Relaxed structures: Ca2VO4

In Ca2VO4, the spins of the V atoms were started parallel, alternating in sign from one plane of V to the next, or absent. Indices refer to the conventional cell of the ordered crystal (I-42d). The atoms, the lattice and the sizes of the moments relaxed in each state.

Ca2VO4 (I-42d), spins ferromagnetic, relaxed in PBEsol (VASP):
{"group": "I-42d", "cell": {"a": 7.712, "c": 6.924}, "sites": [["Ca", "8d", 0.2127, 0.75, 0.625], ["O", "16e", 0.0413, 0.7055, 0.3625], ["V", "4a", 0, 0, 0]]}

Ca2VO4 (I-42d), spins ferromagnetic, relaxed in SCAN+rVV10 (VASP):
{"group": "I-42d", "cell": {"a": 7.732, "c": 6.926}, "sites": [["Ca", "8d", 0.2125, 0.75, 0.625], ["O", "16e", 0.0419, 0.7064, 0.3606], ["V", "4a", 0, 0, 0]]}

Ca2VO4 (I-42d), spins alternating (001) planes, relaxed in r2SCAN (VASP):
{"group": "I-42d", "cell": {"a": 7.767, "c": 6.954}, "sites": [["Ca", "8d", 0.2127, 0.75, 0.625], ["O", "16e", 0.0417, 0.7056, 0.3607], ["V", "4a", 0, 0, 0]]}

Ca2VO4 (I-42d), spins alternating (001) planes, relaxed in PBEsol (VASP):
{"group": "I-42d", "cell": {"a": 7.7, "c": 6.919}, "sites": [["Ca", "8d", 0.2116, 0.75, 0.625], ["O", "16e", 0.042, 0.7072, 0.3597], ["V", "4a", 0, 0, 0]]}

Ca2VO4 (I-42d), no spin, relaxed in r2SCAN (VASP):
{"group": "I-42d", "cell": {"a": 7.734, "c": 6.945}, "sites": [["Ca", "8d", 0.2108, 0.75, 0.625], ["O", "16e", 0.0421, 0.7074, 0.3571], ["V", "4a", 0, 0, 0]]}

Ca2VO4 (I-42d), no spin, relaxed in PBEsol (VASP):
{"group": "I-42d", "cell": {"a": 7.685, "c": 6.919}, "sites": [["Ca", "8d", 0.2112, 0.75, 0.625], ["O", "16e", 0.0417, 0.7069, 0.3597], ["V", "4a", 0, 0, 0]]}

Ca2VO4 (I-42d), no spin, relaxed in SCAN+rVV10 (VASP):
{"group": "I-42d", "cell": {"a": 7.678, "c": 6.933}, "sites": [["Ca", "8d", 0.2088, 0.75, 0.625], ["O", "16e", 0.0425, 0.7092, 0.3556], ["V", "4a", 0, 0, 0]]}
